Relaxed structures: RuCoPtAl

In RuCoPtAl, every Co atom was replaced by Ni, Cu, Rh or W. Each began in the structure of RuCoPtAl, and the atoms and the lattice relaxed within its symmetry.

RuCoPtAl (F-43m), spin-polarized, unstable to distortion according to a learned potential, relaxed in SOGGA (VASP):
{"group": "F-43m", "cell": {"a": 5.954}, "sites": [["Al", "4d", 0.25, 0.25, 0.75], ["Co", "4a", 0, 0, 0], ["Pt", "4c", 0.25, 0.25, 0.25], ["Ru", "4b", 0, 0, 0.5]]}

RuCoPtAl (F-43m), spin-polarized, unstable to distortion according to a learned potential, relaxed in r2SCAN (GPAW) (doubtful):
{"group": "F-43m", "cell": {"a": 6.04}, "sites": [["Al", "4d", 0.25, 0.25, 0.75], ["Co", "4a", 0, 0, 0], ["Pt", "4c", 0.25, 0.25, 0.25], ["Ru", "4b", 0, 0, 0.5]]}

RuNiPtAl (F-43m), unstable to distortion according to a learned potential, relaxed in SOGGA (VASP):
{"group": "F-43m", "cell": {"a": 5.957}, "sites": [["Al", "4d", 0.25, 0.25, 0.75], ["Ni", "4a", 0, 0, 0], ["Pt", "4c", 0.25, 0.25, 0.25], ["Ru", "4b", 0, 0, 0.5]]}

RuCuPtAl (F-43m), spin-polarized, unstable to distortion according to a learned potential, relaxed in SOGGA (VASP):
{"group": "F-43m", "cell": {"a": 6.01}, "sites": [["Al", "4d", 0.25, 0.25, 0.75], ["Cu", "4a", 0, 0, 0], ["Pt", "4c", 0.25, 0.25, 0.25], ["Ru", "4b", 0, 0, 0.5]]}

RuCuPtAl (F-43m), spin-polarized, unstable to distortion according to a learned potential, relaxed in r2SCAN (GPAW):
{"group": "F-43m", "cell": {"a": 6.065}, "sites": [["Al", "4d", 0.25, 0.25, 0.75], ["Cu", "4a", 0, 0, 0], ["Pt", "4c", 0.25, 0.25, 0.25], ["Ru", "4b", 0, 0, 0.5]]}

RuRhPtAl (F-43m), unstable to distortion according to a learned potential, relaxed in SOGGA (VASP):
{"group": "F-43m", "cell": {"a": 6.064}, "sites": [["Al", "4d", 0.25, 0.25, 0.75], ["Pt", "4c", 0.25, 0.25, 0.25], ["Rh", "4a", 0, 0, 0], ["Ru", "4b", 0, 0, 0.5]]}

RuWPtAl (F-43m), unstable to distortion according to a learned potential, relaxed in SOGGA (VASP):
{"group": "F-43m", "cell": {"a": 6.14}, "sites": [["Al", "4d", 0.25, 0.25, 0.75], ["Pt", "4c", 0.25, 0.25, 0.25], ["Ru", "4b", 0, 0, 0.5], ["W", "4a", 0, 0, 0]]}

RuWPtAl (F-43m), unstable to distortion according to a learned potential, relaxed in r2SCAN (GPAW):
{"group": "F-43m", "cell": {"a": 6.189}, "sites": [["Al", "4d", 0.25, 0.25, 0.75], ["Pt", "4c", 0.25, 0.25, 0.25], ["Ru", "4b", 0, 0, 0.5], ["W", "4a", 0, 0, 0]]}

RuRhPtAl (F-43m), held on the lattice of RuCoPtAl, relaxed in PBEsol (VASP):
{"group": "F-43m", "cell": {"a": 5.971}, "sites": [["Al", "4d", 0.25, 0.25, 0.75], ["Pt", "4c", 0.25, 0.25, 0.25], ["Rh", "4a", 0, 0, 0], ["Ru", "4b", 0, 0, 0.5]]}

RuRhPtAl (F-43m), held on the lattice of RuCoPtAl, relaxed in SOGGA (VASP):
{"group": "F-43m", "cell": {"a": 5.954}, "sites": [["Al", "4d", 0.25, 0.25, 0.75], ["Pt", "4c", 0.25, 0.25, 0.25], ["Rh", "4a", 0, 0, 0], ["Ru", "4b", 0, 0, 0.5]]}

RuRhPtAl (F-43m), held on the lattice of RuCoPtAl, relaxed in r2SCAN (GPAW):
{"group": "F-43m", "cell": {"a": 6.04}, "sites": [["Al", "4d", 0.25, 0.25, 0.75], ["Pt", "4c", 0.25, 0.25, 0.25], ["Rh", "4a", 0, 0, 0], ["Ru", "4b", 0, 0, 0.5]]}
